Relaxed structures: TaCo2

In TaCo2, one Co atom in 16 was replaced by Ti, V or Nb. All runs used one cell of 24 atoms, in which the atoms and the lattice relaxed.

Ti substituting for Co in TaCo2 (Fd-3m), 1 in 16, spin-polarized, relaxed in r2SCAN (VASP):
{"group": "R-3m", "cell": {"a": 9.635, "c": 11.737}, "sites": [["Co", "9e", 0, 0.5, 0], ["Co", "18g", 0, 0.2503, 0.5], ["Co", "18h", 0.0852, 0.1704, 0.1674], ["Ta", "6c", 0, 0, 0.3759], ["Ta", "18h", 0.008, 0.504, 0.3744], ["Ti", "3a", 0, 0, 0]]}

Ti substituting for Co in TaCo2 (Fd-3m), 1 in 16, spin-polarized, relaxed in PBEsol (VASP):
{"group": "R-3m", "cell": {"a": 9.488, "c": 11.473}, "sites": [["Co", "9e", 0, 0.5, 0], ["Co", "18g", 0, 0.249, 0.5], ["Co", "18h", 0.0849, 0.1697, 0.1656], ["Ta", "6c", 0, 0, 0.3764], ["Ta", "18h", 0.0108, 0.5054, 0.3743], ["Ti", "3a", 0, 0, 0]]}

V substituting for Co in TaCo2 (Fd-3m), 1 in 16, spin-polarized, relaxed in r2SCAN (VASP):
{"group": "R-3m", "cell": {"a": 9.603, "c": 11.706}, "sites": [["Co", "9e", 0, 0.5, 0], ["Co", "18g", 0, 0.2501, 0.5], ["Co", "18h", 0.0845, 0.1689, 0.1656], ["Ta", "6c", 0, 0, 0.3746], ["Ta", "18h", 0.0046, 0.5023, 0.3744], ["V", "3a", 0, 0, 0]]}

V substituting for Co in TaCo2 (Fd-3m), 1 in 16, spin-polarized, relaxed in PBEsol (VASP):
{"group": "R-3m", "cell": {"a": 9.46, "c": 11.451}, "sites": [["Co", "9e", 0, 0.5, 0], ["Co", "18g", 0, 0.2488, 0.5], ["Co", "18h", 0.0845, 0.1691, 0.1628], ["Ta", "6c", 0, 0, 0.3755], ["Ta", "18h", 0.0087, 0.5043, 0.3744], ["V", "3a", 0, 0, 0]]}

Nb substituting for Co in TaCo2 (Fd-3m), 1 in 16, spin-polarized, relaxed in r2SCAN (VASP):
{"group": "R-3m", "cell": {"a": 9.648, "c": 11.828}, "sites": [["Co", "9e", 0, 0.5, 0], ["Co", "18g", 0, 0.2502, 0.5], ["Co", "18h", 0.0858, 0.1716, 0.1699], ["Nb", "3a", 0, 0, 0], ["Ta", "6c", 0, 0, 0.3766], ["Ta", "18h", 0.0089, 0.5045, 0.3742]]}

Nb substituting for Co in TaCo2 (Fd-3m), 1 in 16, spin-polarized, relaxed in PBEsol (VASP):
{"group": "R-3m", "cell": {"a": 9.511, "c": 11.545}, "sites": [["Co", "9e", 0, 0.5, 0], ["Co", "18g", 0, 0.2487, 0.5], ["Co", "18h", 0.0854, 0.1708, 0.1679], ["Nb", "3a", 0, 0, 0], ["Ta", "6c", 0, 0, 0.3773], ["Ta", "18h", 0.0136, 0.5068, 0.3746]]}
